Relaxed structures: BN

One point defect at a time was put into BN: N vacancy (site 1 of 2); N vacancy (site 2 of 2); N interstitial. The perfect cell has 36 atoms. Its lattice was held, and the atoms relaxed.

A neutral N vacancy (site 1 of 2) in BN (P-6m2), 36-atom cell, spin-polarized, relaxed in rev-vdW-DF2 (VASP):
{"group": "R3m", "cell": {"a": 7.532, "c": 19.431}, "sites": [["B", "3a", 0, 0, 0.0549], ["B", "3a", 0, 0, 0.3887], ["B", "3a", 0, 0, 0.7231], ["B", "9b", 0.1056, 0.2112, 0.8889], ["B", "9b", 0.1107, 0.2214, 0.5556], ["B", "9b", 0.1108, 0.5554, 0.8889], ["B", "18c", 0, 0.3333, 0.7222], ["N", "3a", 0, 0, 0.2223], ["N", "3a", 0, 0, 0.5556], ["N", "9b", 0.2221, 0.4443, 0.7225], ["N", "9b", 0.2221, 0.4443, 0.3889], ["N", "9b", 0.2222, 0.1111, 0.3886], ["N", "18c", 0.0049, 0.3371, 0.5556]]}
